Computed properties of GdFe2Ge2 (I4/mmm)

This crystal was built from GdMn2Ge2 (I4/mmm) by replacing Mn by Fe.

Method
The geometry is from PBE (VASP, 500 eV cutoff) under symmetry constraints. Single-point runs followed with r2SCAN (VASP). Values from the machine-learned potential PET-OMat-S follow a separate relaxation.

Computing times, on virtual CPUs of a shared server
Method | k-points | One run
PBE (VASP) | 9×9×9 | 3.2 min on 8 CPUs
r2SCAN (VASP) | 9×9×9 | 16 min on 4 CPUs
PET-OMat-S | n/a | under 1 s on 1 CPU
One run is the wall time to compute the 5-atom cell from scratch, at fixed geometry with those k-points, plus any analysis of its bands, orbitals and charges, which differs between methods.

The density of states is a broadened average over interpolated bands, and can be 20% or more from the value at the Fermi level itself. PBE: Without U the 4f levels lie too near the Fermi level. r2SCAN: Without U the 4f levels lie too near the Fermi level. The spins were started parallel, and another order may lie lower.

Properties
Formation energy (eV/atom): PBE gives −0.455, PET-OMat-S gives −0.456
Spin moment per atom (μB): PBE gives 1.63, r2SCAN gives 2.40
Volume per atom (Å³): PBE gives 16.34, PET-OMat-S gives 16.49
Bulk modulus (GPa): PET-OMat-S gives 105
Density of states at E_F (states/eV per atom): PBE gives 1.00, r2SCAN gives 0.59

It has no band gap in PBE, and the states at the Fermi level are mainly Fe d.

Stability
At 0 K, PET-OMat-S finds no imaginary vibration in a supercell of 40 atoms.

Structure
{"space_group": "I4/mmm (No. 139)", "abc_angstrom": [4.023, 4.023, 10.096], "angles": [90, 90, 90], "sites": [["Fe", "4d", 0, 0.5, 0.25], ["Ge", "4e", 0, 0, 0.3689], ["Gd", "2a", 0, 0, 0]]}